Relaxed structures: CaTiSb2

In CaTiSb2, every Ti atom was replaced by V, Zr or Hf. Each began in the structure of CaTiSb2, and the atoms and the lattice relaxed within its symmetry.

CaTiSb2 (R3m), relaxed in PBEsol (our DFT code):
{"group": "R3m", "cell": {"a": 4.02, "c": 21.907}, "sites": [["Ca", "3a", 0, 0, 0], ["Sb", "3a", 0, 0, 0.2355], ["Sb", "3a", 0, 0, 0.4283], ["Ti", "3a", 0, 0, 0.8301]]}

CaTiSb2 (R3m), relaxed in MS0 (VASP):
{"group": "R3m", "cell": {"a": 4.07, "c": 22.229}, "sites": [["Ca", "3a", 0, 0, 0.0001], ["Sb", "3a", 0, 0, 0.2342], ["Sb", "3a", 0, 0, 0.4293], ["Ti", "3a", 0, 0, 0.8302]]}

CaTiSb2 (R3m), relaxed in HSE12 (our DFT code):
{"group": "R3m", "cell": {"a": 4.073, "c": 22.08}, "sites": [["Ca", "3a", 0, 0, 0.0001], ["Sb", "3a", 0, 0, 0.5707], ["Sb", "3a", 0, 0, 0.7656], ["Ti", "3a", 0, 0, 0.1697]]}

CaTiSb2 (R3m), relaxed in HSE06 (our DFT code):
{"group": "R3m", "cell": {"a": 4.078, "c": 22.035}, "sites": [["Ca", "3a", 0, 0, 0], ["Sb", "3a", 0, 0, 0.5708], ["Sb", "3a", 0, 0, 0.7655], ["Ti", "3a", 0, 0, 0.1697]]}

CaTiSb2 (R3m), relaxed in AM05 (SIESTA):
{"group": "R3m", "cell": {"a": 4.044, "c": 21.992}, "sites": [["Ca", "3a", 0, 0, 0.0002], ["Sb", "3a", 0, 0, 0.5718], ["Sb", "3a", 0, 0, 0.7643], ["Ti", "3a", 0, 0, 0.1698]]}

CaVSb2 (R3m), spin-polarized, relaxed in PBEsol (our DFT code) (doubtful: it relaxed to a cell whose proportions differ from the given one's by over 8%):
{"group": "R3m", "cell": {"a": 4.088, "c": 20.678}, "sites": [["Ca", "3a", 0, 0, 0.9993], ["Sb", "3a", 0, 0, 0.5674], ["Sb", "3a", 0, 0, 0.7687], ["V", "3a", 0, 0, 0.1708]]}

CaZrSb2 (R3m), relaxed in PBEsol (our DFT code):
{"group": "R3m", "cell": {"a": 4.129, "c": 22.338}, "sites": [["Ca", "3a", 0, 0, 0.9996], ["Sb", "3a", 0, 0, 0.5766], ["Sb", "3a", 0, 0, 0.76], ["Zr", "3a", 0, 0, 0.1699]]}

CaZrSb2 (R3m), relaxed in MS0 (VASP):
{"group": "R3m", "cell": {"a": 4.182, "c": 22.609}, "sites": [["Ca", "3a", 0, 0, 0.9997], ["Sb", "3a", 0, 0, 0.5754], ["Sb", "3a", 0, 0, 0.7611], ["Zr", "3a", 0, 0, 0.1698]]}

CaZrSb2 (R3m), relaxed in HSE12 (our DFT code):
{"group": "R3m", "cell": {"a": 4.196, "c": 22.458}, "sites": [["Ca", "3a", 0, 0, 0.0002], ["Sb", "3a", 0, 0, 0.239], ["Sb", "3a", 0, 0, 0.4244], ["Zr", "3a", 0, 0, 0.8302]]}

CaZrSb2 (R3m), relaxed in HSE06 (our DFT code):
{"group": "R3m", "cell": {"a": 4.199, "c": 22.411}, "sites": [["Ca", "3a", 0, 0, 0.9997], ["Sb", "3a", 0, 0, 0.5757], ["Sb", "3a", 0, 0, 0.7609], ["Zr", "3a", 0, 0, 0.1698]]}

CaHfSb2 (R3m), relaxed in PBEsol (our DFT code):
{"group": "R3m", "cell": {"a": 4.127, "c": 22.198}, "sites": [["Ca", "3a", 0, 0, 0.0002], ["Hf", "3a", 0, 0, 0.8303], ["Sb", "3a", 0, 0, 0.2392], ["Sb", "3a", 0, 0, 0.4243]]}

CaHfSb2 (R3m), relaxed in MS0 (VASP):
{"group": "R3m", "cell": {"a": 4.163, "c": 22.446}, "sites": [["Ca", "3a", 0, 0, 0.9999], ["Hf", "3a", 0, 0, 0.1697], ["Sb", "3a", 0, 0, 0.5742], ["Sb", "3a", 0, 0, 0.7623]]}

CaHfSb2 (R3m), relaxed in HSE12 (our DFT code):
{"group": "R3m", "cell": {"a": 4.19, "c": 22.421}, "sites": [["Ca", "3a", 0, 0, 0.0001], ["Hf", "3a", 0, 0, 0.1695], ["Sb", "3a", 0, 0, 0.575], ["Sb", "3a", 0, 0, 0.7615]]}

CaHfSb2 (R3m), relaxed in HSE06 (our DFT code):
{"group": "R3m", "cell": {"a": 4.194, "c": 22.365}, "sites": [["Ca", "3a", 0, 0, 0], ["Hf", "3a", 0, 0, 0.8304], ["Sb", "3a", 0, 0, 0.2385], ["Sb", "3a", 0, 0, 0.4249]]}

CaHfSb2 (R3m), relaxed in AM05 (SIESTA):
{"group": "R3m", "cell": {"a": 4.136, "c": 22.27}, "sites": [["Ca", "3a", 0, 0, 0.9997], ["Hf", "3a", 0, 0, 0.1698], ["Sb", "3a", 0, 0, 0.5754], ["Sb", "3a", 0, 0, 0.7611]]}

CaHfSb2 (R3m), held on the lattice of CaTiSb2, relaxed in r2SCAN (our DFT code):
{"group": "R3m", "cell": {"a": 4.097, "c": 21.988}, "sites": [["Ca", "3a", 0, 0, 0.0002], ["Hf", "3a", 0, 0, 0.8303], ["Sb", "3a", 0, 0, 0.2398], ["Sb", "3a", 0, 0, 0.4236]]}

CaHfSb2 (R3m), held on the lattice of CaTiSb2, relaxed in PBEsol (our DFT code):
{"group": "R3m", "cell": {"a": 4.02, "c": 21.907}, "sites": [["Ca", "3a", 0, 0, 0.9998], ["Hf", "3a", 0, 0, 0.1697], ["Sb", "3a", 0, 0, 0.5771], ["Sb", "3a", 0, 0, 0.7595]]}

CaHfSb2 (R3m), held on the lattice of CaTiSb2, relaxed in MS0 (VASP):
{"group": "R3m", "cell": {"a": 4.07, "c": 22.225}, "sites": [["Ca", "3a", 0, 0, 0.0002], ["Hf", "3a", 0, 0, 0.8303], ["Sb", "3a", 0, 0, 0.2388], ["Sb", "3a", 0, 0, 0.4247]]}

CaHfSb2 (R3m), held on the lattice of CaTiSb2, relaxed in HSE12 (our DFT code):
{"group": "R3m", "cell": {"a": 4.073, "c": 22.08}, "sites": [["Ca", "3a", 0, 0, 0], ["Hf", "3a", 0, 0, 0.1696], ["Sb", "3a", 0, 0, 0.5764], ["Sb", "3a", 0, 0, 0.7601]]}

CaHfSb2 (R3m), held on the lattice of CaTiSb2, relaxed in HSE06 (our DFT code):
{"group": "R3m", "cell": {"a": 4.078, "c": 22.035}, "sites": [["Ca", "3a", 0, 0, 0.0001], ["Hf", "3a", 0, 0, 0.8304], ["Sb", "3a", 0, 0, 0.2399], ["Sb", "3a", 0, 0, 0.4235]]}
